Computed properties of SiTe3O (Cm)

This crystal was built from CTe3S (Cm; itself made from As2Te3 by substitution) by replacing S by O, then replacing C by Si.

Method
rev-vdW-DF2: plane-wave DFT (VASP), gave the structure

Computing times, on virtual CPUs of a shared server
Method | k-points | One run
rev-vdW-DF2 (VASP) | 10×10×4 | 4.7 min on 16 CPUs
r2SCAN+rVV10 (VASP) | 10×10×4 | 12 min on 16 CPUs
One run is the wall time to compute the 10-atom cell from scratch, at fixed geometry with those k-points, plus any analysis of its bands, orbitals and charges, which differs between methods.

A machine-learned potential finds that this structure, once disturbed, distorts and gains at least 119 meV per atom. The density of states is a broadened average over interpolated bands, and can be 20% or more from the value at the Fermi level itself.

Structure
The crystal is monoclinic, Cm (No. 8), with a = 15.215 Å, b = 3.690 Å, c = 9.697 Å, β = 106.8°. Its sites are Si 2a (0.3634, 0, 0.567), 2a (0.7673, 0, 0.871); O 2a (0.6646, 0, 0.408), 2a (0.2317, 0, 0.218); Te 2a (0.9897, 0, 0.248), 2a (0.9707, 0, 0.702), 2a (0.7592, 0, 0.319), 2a (0.2158, 0, 0.668), 2a (0.4058, 0, 0.024), 2a (0.6318, 0, 0.974).

Properties
Formation energy (eV/atom): rev-vdW-DF2 gives −0.075
Volume per atom (Å³): rev-vdW-DF2 gives 26.06
Density of states at E_F (states/eV per atom): rev-vdW-DF2 gives 0.32

It has no band gap in rev-vdW-DF2, and the states at the Fermi level are mainly Te p.